Relaxed structures: CdHg4Se2Te3

In CdHg4Se2Te3, every Cd atom was replaced by Mg or Zn. Each began in the structure of CdHg4Se2Te3, and the atoms and the lattice relaxed within its symmetry.

CdHg4Se2Te3 (I-4m2), relaxed in SG4 (VASP):
{"group": "I-4m2", "cell": {"a": 4.516, "c": 31.609}, "sites": [["Cd", "2b", 0, 0, 0.5], ["Hg", "4e", 0, 0, 0.105], ["Hg", "4e", 0, 0, 0.3024], ["Se", "4f", 0, 0.5, 0.6513], ["Te", "2c", 0, 0.5, 0.25], ["Te", "4f", 0, 0.5, 0.0524]]}

CdHg4Se2Te3 (I-4m2), relaxed in LDA (SIESTA):
{"group": "I-4m2", "cell": {"a": 4.439, "c": 30.938}, "sites": [["Cd", "2b", 0, 0, 0.5], ["Hg", "4e", 0, 0, 0.1053], ["Hg", "4e", 0, 0, 0.3023], ["Se", "4f", 0, 0.5, 0.6516], ["Te", "2c", 0, 0.5, 0.25], ["Te", "4f", 0, 0.5, 0.0529]]}

MgHg4Se2Te3 (I-4m2), relaxed in PBEsol (VASP):
{"group": "I-4m2", "cell": {"a": 4.511, "c": 31.523}, "sites": [["Hg", "4e", 0, 0, 0.1043], ["Hg", "4e", 0, 0, 0.3026], ["Mg", "2b", 0, 0, 0.5], ["Se", "4f", 0, 0.5, 0.6508], ["Te", "2c", 0, 0.5, 0.25], ["Te", "4f", 0, 0.5, 0.0513]]}

MgHg4Se2Te3 (I-4m2), relaxed in SG4 (VASP):
{"group": "I-4m2", "cell": {"a": 4.507, "c": 31.526}, "sites": [["Hg", "4e", 0, 0, 0.1042], ["Hg", "4e", 0, 0, 0.3027], ["Mg", "2b", 0, 0, 0.5], ["Se", "4f", 0, 0.5, 0.6508], ["Te", "2c", 0, 0.5, 0.25], ["Te", "4f", 0, 0.5, 0.0512]]}

MgHg4Se2Te3 (I-4m2), relaxed in LDA (SIESTA):
{"group": "I-4m2", "cell": {"a": 4.447, "c": 30.762}, "sites": [["Hg", "4e", 0, 0, 0.1049], ["Hg", "4e", 0, 0, 0.3025], ["Mg", "2b", 0, 0, 0.5], ["Se", "4f", 0, 0.5, 0.6514], ["Te", "2c", 0, 0.5, 0.25], ["Te", "4f", 0, 0.5, 0.0524]]}

ZnHg4Se2Te3 (I-4m2), relaxed in SG4 (VASP):
{"group": "I-4m2", "cell": {"a": 4.441, "c": 31.37}, "sites": [["Hg", "4e", 0, 0, 0.1002], ["Hg", "4e", 0, 0, 0.304], ["Se", "4f", 0, 0.5, 0.6481], ["Te", "2c", 0, 0.5, 0.25], ["Te", "4f", 0, 0.5, 0.0459], ["Zn", "2b", 0, 0, 0.5]]}

ZnHg4Se2Te3 (I-4m2), relaxed in LDA (SIESTA):
{"group": "I-4m2", "cell": {"a": 4.374, "c": 30.728}, "sites": [["Hg", "4e", 0, 0, 0.1007], ["Hg", "4e", 0, 0, 0.3038], ["Se", "4f", 0, 0.5, 0.6485], ["Te", "2c", 0, 0.5, 0.25], ["Te", "4f", 0, 0.5, 0.0464], ["Zn", "2b", 0, 0, 0.5]]}

ZnHg4Se2Te3 (I-4m2), held on the lattice of CdHg4Se2Te3, relaxed in PBEsol (VASP):
{"group": "I-4m2", "cell": {"a": 4.517, "c": 31.606}, "sites": [["Hg", "4e", 0, 0, 0.1003], ["Hg", "4e", 0, 0, 0.3039], ["Se", "4f", 0, 0.5, 0.6482], ["Te", "2c", 0, 0.5, 0.25], ["Te", "4f", 0, 0.5, 0.0461], ["Zn", "2b", 0, 0, 0.5]]}

ZnHg4Se2Te3 (I-4m2), held on the lattice of CdHg4Se2Te3, relaxed in SG4 (VASP):
{"group": "I-4m2", "cell": {"a": 4.516, "c": 31.609}, "sites": [["Hg", "4e", 0, 0, 0.1002], ["Hg", "4e", 0, 0, 0.3039], ["Se", "4f", 0, 0.5, 0.6481], ["Te", "2c", 0, 0.5, 0.25], ["Te", "4f", 0, 0.5, 0.046], ["Zn", "2b", 0, 0, 0.5]]}

ZnHg4Se2Te3 (I-4m2), held on the lattice of CdHg4Se2Te3, relaxed in LDA (SIESTA):
{"group": "I-4m2", "cell": {"a": 4.439, "c": 30.941}, "sites": [["Hg", "4e", 0, 0, 0.1007], ["Hg", "4e", 0, 0, 0.3037], ["Se", "4f", 0, 0.5, 0.6486], ["Te", "2c", 0, 0.5, 0.25], ["Te", "4f", 0, 0.5, 0.0466], ["Zn", "2b", 0, 0, 0.5]]}
